Relaxed structures: InCdGaF6

In InCdGaF6, every Cd atom was replaced by Cu, Hg or Pb. Each began in the structure of InCdGaF6, and the atoms and the lattice relaxed within its symmetry.

InCdGaF6 (P312), relaxed in PBEsol (GPAW):
{"group": "P312", "cell": {"a": 5.623, "c": 5.549}, "sites": [["Cd", "1c", "1/3", "2/3", 0], ["F", "6l", 0.0209, 0.294, 0.8026], ["Ga", "1a", 0, 0, 0], ["In", "1f", "2/3", "1/3", 0.5]]}

InCuGaF6 (P312), unstable to distortion according to a learned potential, relaxed in PBEsol (GPAW):
{"group": "P312", "cell": {"a": 5.355, "c": 5.029}, "sites": [["Cu", "1c", "1/3", "2/3", 0], ["F", "6l", 0.0106, 0.3068, 0.7842], ["Ga", "1a", 0, 0, 0], ["In", "1f", "2/3", "1/3", 0.5]]}

InHgGaF6 (P312), relaxed in PBEsol (GPAW):
{"group": "P312", "cell": {"a": 5.746, "c": 5.362}, "sites": [["F", "6l", 0.0117, 0.2839, 0.7958], ["Ga", "1a", 0, 0, 0], ["Hg", "1c", "1/3", "2/3", 0], ["In", "1f", "2/3", "1/3", 0.5]]}

InPbGaF6 (P312), unstable to distortion according to a learned potential, relaxed in PBEsol (GPAW):
{"group": "P312", "cell": {"a": 5.968, "c": 5.353}, "sites": [["F", "6l", 0.0077, 0.2718, 0.7954], ["Ga", "1a", 0, 0, 0], ["In", "1f", "2/3", "1/3", 0.5], ["Pb", "1c", "1/3", "2/3", 0]]}

InPbGaF6 (P312), held on the lattice of InCdGaF6, relaxed in r2SCAN (VASP):
{"group": "P312", "cell": {"a": 5.633, "c": 5.566}, "sites": [["F", "6l", 0.2763, 0.0109, 0.7979], ["Ga", "1a", 0, 0, 0], ["In", "1f", "2/3", "1/3", 0.5], ["Pb", "1c", "1/3", "2/3", 0]]}

InPbGaF6 (P312), held on the lattice of InCdGaF6, relaxed in PBEsol (GPAW):
{"group": "P312", "cell": {"a": 5.623, "c": 5.549}, "sites": [["F", "6l", 0.2794, 0.0091, 0.7938], ["Ga", "1a", 0, 0, 0], ["In", "1f", "2/3", "1/3", 0.5], ["Pb", "1c", "1/3", "2/3", 0]]}
